Relaxed structures: Ti8Al4CN3

A uniaxial stress strained Ti8Al4CN3 along [1-100]. Positive strain is tensile. The atoms and the rest of the lattice relaxed, so that the only stress is the imposed one.

Ti8Al4CN3 (P-3m1), -1% uniaxial strain along [1-100], relaxed in r2SCAN (VASP):
{"group": "C2/m", "cell": {"a": 5.144, "b": 3.004, "c": 27.345, "beta": 90.0}, "sites": [["Al", "4i", 0.1691, 0.5, 0.1244], ["Al", "4i", 0.1691, 0.5, 0.6264], ["C", "2c", 0, 0, 0.5], ["N", "2a", 0, 0, 0], ["N", "4i", 0, 0, 0.249], ["Ti", "4i", 0.1663, 0.5, 0.4572], ["Ti", "4i", 0.1664, 0.5, 0.2915], ["Ti", "4i", 0.1665, 0.5, 0.7939], ["Ti", "4i", 0.1665, 0.5, 0.9573]]}

Ti8Al4CN3 (P-3m1), -1% uniaxial strain along [1-100], relaxed in PBEsol (Quantum ESPRESSO):
{"group": "C2/m", "cell": {"a": 5.114, "b": 2.987, "c": 27.18, "beta": 90.0}, "sites": [["Al", "4i", 0.1692, 0.5, 0.1244], ["Al", "4i", 0.1693, 0.5, 0.6264], ["C", "2c", 0, 0, 0.5], ["N", "2a", 0, 0, 0], ["N", "4i", 0.0001, 0, 0.249], ["Ti", "4i", 0.1662, 0.5, 0.4573], ["Ti", "4i", 0.1662, 0.5, 0.7934], ["Ti", "4i", 0.1662, 0.5, 0.9577], ["Ti", "4i", 0.1663, 0.5, 0.2911]]}

Ti8Al4CN3 (P-3m1), -2% uniaxial strain along [1-100], relaxed in r2SCAN (VASP):
{"group": "C2/m", "cell": {"a": 5.092, "b": 3.009, "c": 27.411, "beta": 90.01}, "sites": [["Al", "4i", 0.1717, 0.5, 0.1244], ["Al", "4i", 0.1718, 0.5, 0.6264], ["C", "2c", 0, 0, 0.5], ["N", "2a", 0, 0, 0], ["N", "4i", 0.0001, 0, 0.249], ["Ti", "4i", 0.1658, 0.5, 0.4571], ["Ti", "4i", 0.1661, 0.5, 0.2916], ["Ti", "4i", 0.1662, 0.5, 0.7939], ["Ti", "4i", 0.1663, 0.5, 0.9572]]}

Ti8Al4CN3 (P-3m1), -2% uniaxial strain along [1-100], relaxed in PBEsol (Quantum ESPRESSO):
{"group": "C2/m", "cell": {"a": 5.062, "b": 2.992, "c": 27.243, "beta": 90.01}, "sites": [["Al", "4i", 0.172, 0.5, 0.1244], ["Al", "4i", 0.1721, 0.5, 0.6264], ["C", "2c", 0, 0, 0.5], ["N", "2a", 0, 0, 0], ["N", "4i", 0.0001, 0, 0.249], ["Ti", "4i", 0.1656, 0.5, 0.4573], ["Ti", "4i", 0.1656, 0.5, 0.7934], ["Ti", "4i", 0.1657, 0.5, 0.9577], ["Ti", "4i", 0.1658, 0.5, 0.2912]]}

Ti8Al4CN3 (P-3m1), -3% uniaxial strain along [1-100], relaxed in r2SCAN (VASP):
{"group": "C2/m", "cell": {"a": 5.04, "b": 3.015, "c": 27.475, "beta": 90.01}, "sites": [["Al", "4i", 0.1746, 0.5, 0.1244], ["Al", "4i", 0.1748, 0.5, 0.6264], ["C", "2c", 0, 0, 0.5], ["N", "2a", 0, 0, 0], ["N", "4i", 0.0002, 0, 0.2491], ["Ti", "4i", 0.1653, 0.5, 0.4571], ["Ti", "4i", 0.1657, 0.5, 0.7939], ["Ti", "4i", 0.1658, 0.5, 0.2917], ["Ti", "4i", 0.1659, 0.5, 0.9572]]}

Ti8Al4CN3 (P-3m1), -3% uniaxial strain along [1-100], relaxed in PBEsol (Quantum ESPRESSO):
{"group": "C2/m", "cell": {"a": 5.01, "b": 2.998, "c": 27.305, "beta": 90.01}, "sites": [["Al", "4i", 0.1751, 0.5, 0.1245], ["Al", "4i", 0.1752, 0.5, 0.6264], ["C", "2c", 0, 0, 0.5], ["N", "2a", 0, 0, 0], ["N", "4i", 0.0002, 0, 0.249], ["Ti", "4i", 0.1649, 0.5, 0.4572], ["Ti", "4i", 0.165, 0.5, 0.7935], ["Ti", "4i", 0.1652, 0.5, 0.9576], ["Ti", "4i", 0.1652, 0.5, 0.2912]]}

Ti8Al4CN3 (P-3m1), -3% uniaxial strain along [1-100], other dimensions held, relaxed in r2SCAN (VASP):
{"group": "C2/m", "cell": {"a": 5.04, "b": 3.0, "c": 27.277, "beta": 90.0}, "sites": [["Al", "4i", 0.1737, 0.5, 0.1244], ["Al", "4i", 0.1739, 0.5, 0.6263], ["C", "2c", 0, 0, 0.5], ["N", "2a", 0, 0, 0], ["N", "4i", 0.0001, 0, 0.2491], ["Ti", "4i", 0.1655, 0.5, 0.4569], ["Ti", "4i", 0.1658, 0.5, 0.7941], ["Ti", "4i", 0.1658, 0.5, 0.2919], ["Ti", "4i", 0.166, 0.5, 0.957]]}

Ti8Al4CN3 (P-3m1), -3% uniaxial strain along [1-100], other dimensions held, relaxed in PBEsol (Quantum ESPRESSO):
{"group": "C2/m", "cell": {"a": 5.01, "b": 2.982, "c": 27.105, "beta": 90.0}, "sites": [["Al", "4i", 0.174, 0.5, 0.1245], ["Al", "4i", 0.1742, 0.5, 0.6263], ["C", "2c", 0, 0, 0.5], ["N", "2a", 0, 0, 0], ["N", "4i", 0.0002, 0, 0.2491], ["Ti", "4i", 0.1652, 0.5, 0.457], ["Ti", "4i", 0.1652, 0.5, 0.7936], ["Ti", "4i", 0.1653, 0.5, 0.2915], ["Ti", "4i", 0.1654, 0.5, 0.9574]]}
